Relaxed structures: Ru3NiPt2Al6

In Ru3NiPt2Al6, every Pt atom was replaced by Co, Cu or Rh. Each began in the structure of Ru3NiPt2Al6, and the atoms and the lattice relaxed within its symmetry.

Ru3Co2NiAl6 (Cmmm), relaxed in PBEsol (VASP):
{"group": "Cmmm", "cell": {"a": 4.139, "b": 12.419, "c": 5.78}, "sites": [["Al", "4k", 0, 0, 0.2451], ["Al", "8n", 0, 0.3317, 0.2443], ["Co", "4i", 0, 0.166, 0], ["Ni", "2b", 0, 0.5, 0], ["Ru", "2c", 0, 0.5, 0.5], ["Ru", "4j", 0, 0.1657, 0.5]]}

Ru3Cu2NiAl6 (Cmmm), relaxed in PBEsol (VASP):
{"group": "Cmmm", "cell": {"a": 4.274, "b": 12.821, "c": 5.645}, "sites": [["Al", "4k", 0, 0, 0.2549], ["Al", "8n", 0, 0.3357, 0.2554], ["Cu", "4i", 0, 0.1655, 0], ["Ni", "2b", 0, 0.5, 0], ["Ru", "2c", 0, 0.5, 0.5], ["Ru", "4j", 0, 0.1676, 0.5]]}

Ru3NiRh2Al6 (Cmmm), relaxed in PBEsol (VASP):
{"group": "Cmmm", "cell": {"a": 4.191, "b": 12.572, "c": 5.907}, "sites": [["Al", "4k", 0, 0, 0.2541], ["Al", "8n", 0, 0.3336, 0.2555], ["Ni", "2b", 0, 0.5, 0], ["Rh", "4i", 0, 0.1647, 0], ["Ru", "2c", 0, 0.5, 0.5], ["Ru", "4j", 0, 0.1659, 0.5]]}

Ru3Co2NiAl6 (Cmmm), held on the lattice of Ru3NiPt2Al6, relaxed in r2SCAN (VASP):
{"group": "Cmmm", "cell": {"a": 4.271, "b": 12.83, "c": 5.847}, "sites": [["Al", "4k", 0, 0, 0.2507], ["Al", "8n", 0, 0.3315, 0.2495], ["Co", "4i", 0, 0.1665, 0], ["Ni", "2b", 0, 0.5, 0], ["Ru", "2c", 0, 0.5, 0.5], ["Ru", "4j", 0, 0.1658, 0.5]]}

Ru3Co2NiAl6 (Cmmm), held on the lattice of Ru3NiPt2Al6, relaxed in PBEsol (VASP):
{"group": "Cmmm", "cell": {"a": 4.265, "b": 12.81, "c": 5.832}, "sites": [["Al", "4k", 0, 0, 0.2488], ["Al", "8n", 0, 0.3315, 0.248], ["Co", "4i", 0, 0.1663, 0], ["Ni", "2b", 0, 0.5, 0], ["Ru", "2c", 0, 0.5, 0.5], ["Ru", "4j", 0, 0.1656, 0.5]]}
